Relaxed structures: HfWSi

In HfWSi, every Hf atom was replaced by Ti, Zr or Nb. Each began in the structure of HfWSi, and the atoms and the lattice relaxed within its symmetry.

HfWSi (Pnma), relaxed in r2SCAN+SOC (our DFT code):
{"group": "Pnma", "cell": {"a": 6.892, "b": 3.512, "c": 8.142}, "sites": [["Hf", "4c", 0.0413, 0.25, 0.833], ["Si", "4c", 0.2435, 0.75, 0.6403], ["W", "4c", 0.1335, 0.25, 0.4398]]}

TiWSi (Pnma), relaxed in HISS (our DFT code):
{"group": "Pnma", "cell": {"a": 6.636, "b": 3.356, "c": 8.014}, "sites": [["Si", "4c", 0.2485, 0.25, 0.1408], ["Ti", "4c", 0.0459, 0.25, 0.8318], ["W", "4c", 0.1372, 0.25, 0.4371]]}

ZrWSi (Pnma), relaxed in HISS (our DFT code):
{"group": "Pnma", "cell": {"a": 6.925, "b": 3.521, "c": 8.161}, "sites": [["Si", "4c", 0.2431, 0.75, 0.6403], ["W", "4c", 0.1306, 0.25, 0.4413], ["Zr", "4c", 0.0416, 0.25, 0.8332]]}

NbWSi (Pnma), relaxed in PBEsol (our DFT code):
{"group": "Pnma", "cell": {"a": 6.784, "b": 3.368, "c": 8.041}, "sites": [["Nb", "4c", 0.0381, 0.25, 0.8388], ["Si", "4c", 0.2449, 0.75, 0.6429], ["W", "4c", 0.136, 0.25, 0.4376]]}

NbWSi (Pnma), relaxed in SG4 (VASP):
{"group": "Pnma", "cell": {"a": 6.777, "b": 3.369, "c": 8.044}, "sites": [["Nb", "4c", 0.0379, 0.25, 0.8385], ["Si", "4c", 0.2448, 0.75, 0.6429], ["W", "4c", 0.1364, 0.25, 0.4376]]}

NbWSi (Pnma), relaxed in r2SCAN+SOC (our DFT code):
{"group": "Pnma", "cell": {"a": 6.77, "b": 3.416, "c": 8.057}, "sites": [["Nb", "4c", 0.0381, 0.25, 0.8371], ["Si", "4c", 0.245, 0.75, 0.6428], ["W", "4c", 0.1368, 0.25, 0.439]]}

NbWSi (Pnma), relaxed in HSE06 (our DFT code):
{"group": "Pnma", "cell": {"a": 6.755, "b": 3.398, "c": 8.046}, "sites": [["Nb", "4c", 0.0386, 0.25, 0.8379], ["Si", "4c", 0.2456, 0.75, 0.643], ["W", "4c", 0.1368, 0.25, 0.439]]}

NbWSi (Pnma), relaxed in HISS (our DFT code):
{"group": "Pnma", "cell": {"a": 6.704, "b": 3.409, "c": 8.015}, "sites": [["Nb", "4c", 0.0391, 0.25, 0.8363], ["Si", "4c", 0.2457, 0.75, 0.643], ["W", "4c", 0.1373, 0.25, 0.4398]]}

NbWSi (Pnma), held on the lattice of HfWSi, relaxed in r2SCAN (our DFT code):
{"group": "Pnma", "cell": {"a": 6.911, "b": 3.499, "c": 8.158}, "sites": [["Nb", "4c", 0.0384, 0.25, 0.8373], ["Si", "4c", 0.2451, 0.75, 0.6432], ["W", "4c", 0.1354, 0.25, 0.4404]]}

NbWSi (Pnma), held on the lattice of HfWSi, relaxed in PBEsol (our DFT code):
{"group": "Pnma", "cell": {"a": 6.887, "b": 3.472, "c": 8.132}, "sites": [["Nb", "4c", 0.0382, 0.25, 0.8379], ["Si", "4c", 0.2452, 0.75, 0.6434], ["W", "4c", 0.1354, 0.25, 0.4399]]}

NbWSi (Pnma), held on the lattice of HfWSi, relaxed in HISS (our DFT code):
{"group": "Pnma", "cell": {"a": 6.888, "b": 3.491, "c": 8.126}, "sites": [["Nb", "4c", 0.0397, 0.25, 0.8372], ["Si", "4c", 0.2457, 0.75, 0.6434], ["W", "4c", 0.1353, 0.25, 0.441]]}
